Relaxed structures: C26H10F2N4S2

Hydrostatic pressure was applied to C26H10F2N4S2. The atoms and the lattice relaxed at each pressure.

C26H10F2N4S2 (P-1), relaxed in HSE06+D3 (VASP):
{"group": "P-1", "cell": {"a": 7.213, "b": 7.864, "c": 9.038, "alpha": 81.01, "beta": 89.92, "gamma": 87.6}, "sites": [["C", "2i", 0.0245, 0.5773, 0.5204], ["C", "2i", 0.072, 0.6296, 0.2628], ["C", "2i", 0.0811, 0.7001, 0.3976], ["C", "2i", 0.1197, 0.7256, 0.1265], ["C", "2i", 0.1412, 0.8677, 0.394], ["C", "2i", 0.1754, 0.8917, 0.126], ["C", "2i", 0.1863, 0.9624, 0.2583], ["C", "2i", 0.3445, 0.0918, 0.7435], ["C", "2i", 0.3782, 0.3108, 0.8937], ["C", "2i", 0.3923, 0.2641, 0.7484], ["C", "2i", 0.4458, 0.3802, 0.627], ["C", "2i", 0.4531, 0.3393, 0.4772], ["C", "2i", 0.4968, 0.5503, 0.6436], ["F", "2i", 0.4037, 0.1821, 0.4599], ["H", "2i", 0.1146, 0.6721, 0.0234], ["H", "2i", 0.1528, 0.9207, 0.4971], ["H", "2i", 0.2116, 0.9676, 0.0206], ["H", "2i", 0.2324, 0.0922, 0.2529], ["H", "2i", 0.4979, 0.5909, 0.7527], ["N", "2i", 0.3035, 0.9501, 0.7509], ["N", "2i", 0.3615, 0.3428, 0.0137], ["S", "2i", 0.0021, 0.5797, 0.7098]]}

C26H10F2N4S2 (P-1), relaxed in rVV10 (our DFT code):
{"group": "P-1", "cell": {"a": 7.024, "b": 7.77, "c": 8.992, "alpha": 81.31, "beta": 89.88, "gamma": 87.02}, "sites": [["C", "2i", 0.0251, 0.5795, 0.5196], ["C", "2i", 0.0746, 0.6285, 0.2592], ["C", "2i", 0.083, 0.7021, 0.3958], ["C", "2i", 0.1241, 0.7238, 0.1212], ["C", "2i", 0.1445, 0.8728, 0.3913], ["C", "2i", 0.1801, 0.8937, 0.1201], ["C", "2i", 0.1904, 0.9676, 0.2536], ["C", "2i", 0.3392, 0.0861, 0.7453], ["C", "2i", 0.3716, 0.3085, 0.8985], ["C", "2i", 0.3872, 0.2606, 0.7521], ["C", "2i", 0.4436, 0.3792, 0.6284], ["C", "2i", 0.452, 0.3368, 0.4777], ["C", "2i", 0.4955, 0.5516, 0.6453], ["F", "2i", 0.4011, 0.1755, 0.4593], ["H", "2i", 0.1207, 0.6678, 0.0173], ["H", "2i", 0.1562, 0.9273, 0.4955], ["H", "2i", 0.2172, 0.9696, 0.0135], ["H", "2i", 0.2369, 0.0998, 0.2473], ["H", "2i", 0.4961, 0.5938, 0.7556], ["N", "2i", 0.2971, 0.9417, 0.7511], ["N", "2i", 0.3532, 0.3427, 0.02], ["S", "2i", 0.0012, 0.5866, 0.7124]]}

C26H10F2N4S2 (P-1), at 1 GPa, relaxed in HSE06+D3 (VASP):
{"group": "P-1", "cell": {"a": 6.968, "b": 7.695, "c": 8.914, "alpha": 98.98, "beta": 90.29, "gamma": 93.1}, "sites": [["C", "2i", 0.025, 0.4209, 0.5202], ["C", "2i", 0.0714, 0.3701, 0.2593], ["C", "2i", 0.0815, 0.2969, 0.3956], ["C", "2i", 0.1198, 0.2738, 0.1209], ["C", "2i", 0.1428, 0.1261, 0.391], ["C", "2i", 0.1759, 0.1043, 0.1197], ["C", "2i", 0.1874, 0.0308, 0.2531], ["C", "2i", 0.3442, 0.9155, 0.7466], ["C", "2i", 0.3772, 0.6922, 0.8988], ["C", "2i", 0.3919, 0.7398, 0.7519], ["C", "2i", 0.4457, 0.6213, 0.6287], ["C", "2i", 0.4526, 0.664, 0.4775], ["C", "2i", 0.497, 0.4479, 0.6453], ["F", "2i", 0.4021, 0.8245, 0.461], ["H", "2i", 0.1152, 0.3294, 0.0168], ["H", "2i", 0.1557, 0.0717, 0.4952], ["H", "2i", 0.2125, 0.0279, 0.0128], ["H", "2i", 0.2345, 0.8985, 0.2466], ["H", "2i", 0.4986, 0.4061, 0.7558], ["N", "2i", 0.3028, 0.06, 0.7538], ["N", "2i", 0.3592, 0.6587, 0.0201], ["S", "2i", 0.0032, 0.4164, 0.7118]]}

C26H10F2N4S2 (P-1), at 1 GPa, relaxed in rVV10 (our DFT code):
{"group": "P-1", "cell": {"a": 6.855, "b": 7.63, "c": 8.896, "alpha": 98.8, "beta": 90.31, "gamma": 93.51}, "sites": [["C", "2i", 0.0253, 0.419, 0.5197], ["C", "2i", 0.0737, 0.3704, 0.2565], ["C", "2i", 0.0826, 0.2949, 0.3942], ["C", "2i", 0.1234, 0.2738, 0.117], ["C", "2i", 0.145, 0.1215, 0.3895], ["C", "2i", 0.1797, 0.1012, 0.1159], ["C", "2i", 0.1905, 0.0255, 0.2503], ["C", "2i", 0.3405, 0.921, 0.7476], ["C", "2i", 0.3717, 0.694, 0.9022], ["C", "2i", 0.388, 0.7435, 0.7547], ["C", "2i", 0.444, 0.6226, 0.6299], ["C", "2i", 0.452, 0.6659, 0.4778], ["C", "2i", 0.4957, 0.4472, 0.6466], ["F", "2i", 0.4004, 0.8301, 0.46], ["H", "2i", 0.1201, 0.3311, 0.0122], ["H", "2i", 0.1581, 0.0665, 0.4948], ["H", "2i", 0.217, 0.0243, 0.0083], ["H", "2i", 0.2381, 0.8914, 0.2432], ["H", "2i", 0.4967, 0.4042, 0.7579], ["N", "2i", 0.2985, 0.0679, 0.753], ["N", "2i", 0.3521, 0.6575, 0.0242], ["S", "2i", 0.0026, 0.4113, 0.7142]]}

C26H10F2N4S2 (P-1), at 1 GPa, relaxed in r2SCAN+D3(BJ) (our DFT code):
{"group": "P-1", "cell": {"a": 6.8, "b": 7.621, "c": 8.919, "alpha": 99.27, "beta": 90.06, "gamma": 93.58}, "sites": [["C", "2i", 0.0253, 0.4196, 0.5199], ["C", "2i", 0.0744, 0.3681, 0.2586], ["C", "2i", 0.0833, 0.2945, 0.3954], ["C", "2i", 0.1241, 0.2705, 0.12], ["C", "2i", 0.1464, 0.1222, 0.3908], ["C", "2i", 0.1809, 0.099, 0.1191], ["C", "2i", 0.1922, 0.0254, 0.2526], ["C", "2i", 0.3406, 0.919, 0.7486], ["C", "2i", 0.3709, 0.6929, 0.8999], ["C", "2i", 0.3875, 0.742, 0.7539], ["C", "2i", 0.444, 0.6218, 0.6294], ["C", "2i", 0.4519, 0.6656, 0.479], ["C", "2i", 0.4957, 0.4472, 0.645], ["F", "2i", 0.401, 0.8276, 0.4631], ["H", "2i", 0.1205, 0.3264, 0.016], ["H", "2i", 0.1595, 0.0686, 0.4953], ["H", "2i", 0.2185, 0.0213, 0.0123], ["H", "2i", 0.2407, 0.8923, 0.2455], ["H", "2i", 0.496, 0.4047, 0.7551], ["N", "2i", 0.3002, 0.0655, 0.7553], ["N", "2i", 0.3513, 0.6568, 0.0204], ["S", "2i", 0.0016, 0.4149, 0.7124]]}

C26H10F2N4S2 (P-1), at 2 GPa, relaxed in HSE06+D3 (VASP):
{"group": "P-1", "cell": {"a": 6.794, "b": 7.593, "c": 8.833, "alpha": 98.96, "beta": 90.53, "gamma": 93.51}, "sites": [["C", "2i", 0.0252, 0.4197, 0.5203], ["C", "2i", 0.0717, 0.3702, 0.2572], ["C", "2i", 0.0818, 0.295, 0.3942], ["C", "2i", 0.1204, 0.2734, 0.1176], ["C", "2i", 0.144, 0.1222, 0.3895], ["C", "2i", 0.177, 0.1017, 0.1163], ["C", "2i", 0.1886, 0.0264, 0.2503], ["C", "2i", 0.3435, 0.9203, 0.7484], ["C", "2i", 0.3761, 0.6938, 0.9019], ["C", "2i", 0.3914, 0.7425, 0.754], ["C", "2i", 0.4456, 0.6224, 0.6298], ["C", "2i", 0.4524, 0.6659, 0.4775], ["C", "2i", 0.4969, 0.447, 0.6466], ["F", "2i", 0.4014, 0.8288, 0.4614], ["H", "2i", 0.1162, 0.3301, 0.0127], ["H", "2i", 0.1579, 0.0673, 0.4946], ["H", "2i", 0.2141, 0.0249, 0.0085], ["H", "2i", 0.2362, 0.8925, 0.2432], ["H", "2i", 0.4988, 0.4043, 0.7578], ["N", "2i", 0.3014, 0.0665, 0.7553], ["N", "2i", 0.3572, 0.6592, 0.024], ["S", "2i", 0.0041, 0.4143, 0.7132]]}

C26H10F2N4S2 (P-1), at 2 GPa, relaxed in rVV10 (our DFT code):
{"group": "P-1", "cell": {"a": 6.734, "b": 7.539, "c": 8.824, "alpha": 98.88, "beta": 90.49, "gamma": 93.91}, "sites": [["C", "2i", 0.0254, 0.418, 0.5196], ["C", "2i", 0.0735, 0.3695, 0.2546], ["C", "2i", 0.0824, 0.2927, 0.3931], ["C", "2i", 0.1237, 0.2721, 0.114], ["C", "2i", 0.1453, 0.1177, 0.3884], ["C", "2i", 0.1801, 0.0977, 0.1129], ["C", "2i", 0.1907, 0.0209, 0.248], ["C", "2i", 0.3414, 0.9255, 0.7487], ["C", "2i", 0.3714, 0.6955, 0.9046], ["C", "2i", 0.3883, 0.7462, 0.7565], ["C", "2i", 0.4443, 0.6237, 0.6308], ["C", "2i", 0.4521, 0.6675, 0.478], ["C", "2i", 0.4958, 0.4465, 0.6477], ["F", "2i", 0.3999, 0.8335, 0.4603], ["H", "2i", 0.121, 0.3301, 0.0084], ["H", "2i", 0.159, 0.0625, 0.4945], ["H", "2i", 0.2179, 0.02, 0.0047], ["H", "2i", 0.239, 0.8855, 0.2404], ["H", "2i", 0.497, 0.4032, 0.7599], ["N", "2i", 0.2993, 0.0739, 0.7536], ["N", "2i", 0.3507, 0.6568, 0.0269], ["S", "2i", 0.0031, 0.4101, 0.7156]]}

C26H10F2N4S2 (P-1), at 4 GPa, relaxed in HSE06+D3 (VASP):
{"group": "P-1", "cell": {"a": 6.571, "b": 7.452, "c": 8.717, "alpha": 99.07, "beta": 90.6, "gamma": 94.28}, "sites": [["C", "2i", 0.0255, 0.4184, 0.5206], ["C", "2i", 0.0725, 0.3683, 0.2544], ["C", "2i", 0.0824, 0.2918, 0.3932], ["C", "2i", 0.1227, 0.2702, 0.1131], ["C", "2i", 0.1455, 0.1165, 0.3888], ["C", "2i", 0.1795, 0.0957, 0.1124], ["C", "2i", 0.1903, 0.019, 0.2479], ["C", "2i", 0.3429, 0.9271, 0.7506], ["C", "2i", 0.3739, 0.6959, 0.9061], ["C", "2i", 0.3904, 0.7466, 0.7572], ["C", "2i", 0.4453, 0.6242, 0.6315], ["C", "2i", 0.4519, 0.6684, 0.4777], ["C", "2i", 0.4967, 0.446, 0.6484], ["F", "2i", 0.3996, 0.8339, 0.4618], ["H", "2i", 0.1198, 0.3275, 0.0068], ["H", "2i", 0.1603, 0.0619, 0.4955], ["H", "2i", 0.2176, 0.0173, 0.0038], ["H", "2i", 0.2388, 0.8831, 0.2401], ["H", "2i", 0.4986, 0.403, 0.7611], ["N", "2i", 0.3002, 0.0757, 0.7567], ["N", "2i", 0.3535, 0.6573, 0.0285], ["S", "2i", 0.004, 0.4129, 0.7158]]}
